Ti3Ru4Ta (Pmmm)

This crystal was modelled from Ti3Ru4Al (Pmmm) by replacing Al by Ta.

Structure relaxed by r2SCAN in our DFT code. Relaxed separately: PBEsol (our DFT code).

Computing times, on virtual CPUs of a shared AMD EPYC server
Method | k-points | One run
r2SCAN (our DFT code) | 12×8×4 | 84 s on 1 CPU
PBEsol (our DFT code) | 12×8×4 | 48 s on 1 CPU
LAK (VASP) | 12×8×4 | not given
HSE06 (our DFT code) | 10×7×3 | 48 s on 4 CPUs
One run is the wall time to compute the 8-atom cell from scratch, at fixed geometry with those k-points, plus any analysis of its bands, orbitals and charges, which differs between methods.

The resistivity is only the part that phonons cause in a perfect, ordered crystal, by the Boltzmann equation with harmonic phonons and no thermal expansion. In tests, half of 74 compounds measured 1.1 to 2 times r2SCAN's value, or 1.2 to 2.1 times PBEsol's, in part from their defects. A quarter measured more, carbides often several times as much, and a few about a third less than was computed. Spin-orbit coupling is left out, and can matter with Ta: in tests with Ta, W, Re, Ir and Pt, leaving it out put the resistivity 4 to 36% low. The mean over directions is the inverse of the mean conductivity, and is near a polycrystal's value.

The crystal is orthorhombic (Pmmm). Its primitive cell in fractional coordinates:
a, b, c = 3.088, 4.375, 8.732 Å; α, β, γ = 90°, 90°, 90°
Ta 0 0 0.5
Ti 0 0 0
Ti 0 0.5 0.2449
Ti 0 0.5 0.7551
Ru 0.5 0.5 0
Ru 0.5 0.5 0.5
Ru 0.5 0 0.2481
Ru 0.5 0 0.7519

Property | Method and value
Formation energy (eV/atom) | r2SCAN gives −0.742, PBEsol gives −0.654
Volume per atom (Å³) | r2SCAN gives 14.75, PBEsol gives 14.48
Resistivity from phonons at 300 K (mean over directions), in μΩ cm | r2SCAN gives 12.7, PBEsol gives 12.2
Bulk modulus (GPa) | PBEsol gives 244

It has no band gap in r2SCAN, and the states at the Fermi level are mainly Ti d and Ru d. It has none in HSE06 either.

At 0 K, r2SCAN finds no imaginary vibration in a supercell of 192 atoms.